Trigonal Co3SeSn2S from first principles

The starting structure is that of Co3Sn2S2 (R-3m), with half of the S replaced by Se in one ordered arrangement.

Structure relaxed by PBEsol in the program GPAW. Relaxed separately: the machine-learned potential PET-OMat-S and PBE (VASP).

Computing times, on virtual CPUs of a shared server
Method | k-points | One run
PBEsol (GPAW) | 9×9×9 | 2.9 min on 8 CPUs
PBE (VASP) | 9×9×9 | not given
PET-OMat-S | n/a | under 1 s on 1 CPU
One run is the wall time to compute the 7-atom cell from scratch, at fixed geometry with those k-points, plus any analysis of its bands, orbitals and charges, which differs between methods.

The density of states is a broadened average over interpolated bands, and can be 20% or more from the value at the Fermi level itself. The formation energy's elemental references include the S8 molecule. The spins were started parallel, and another order may lie lower.

The crystal is trigonal (R3m). Its primitive cell in extended XYZ format, in Å:
7
Lattice="2.6618 1.5368 4.4187 -2.6618 1.5368 4.4187 0 -3.0736 4.4187" pbc="T T T"
S 0 0 9.509
Co -1.319 -0.761 10.999
Co 1.319 -0.761 10.999
Co 0 1.523 10.999
Se 0 0 3.817
Sn 0 0 6.719
Sn 0 0 13.238

At 0 K, PET-OMat-S finds no imaginary vibration in a supercell of 56 atoms.

Property | PBEsol | PET-OMat-S | PBE
Formation energy (eV/atom) | −0.364 | −0.286 | −0.285
Spin moment per atom (μB) | 0.13 | n/a | 0.14
Volume per atom (Å³) | 15.49 | 16.28 | 16.25
Bulk modulus (GPa) | n/a | 97 | n/a
Density of states at E_F (states/eV per atom) | 0.51 | n/a | 0.48

It has no band gap in PBEsol, and the states at the Fermi level are mainly Co d.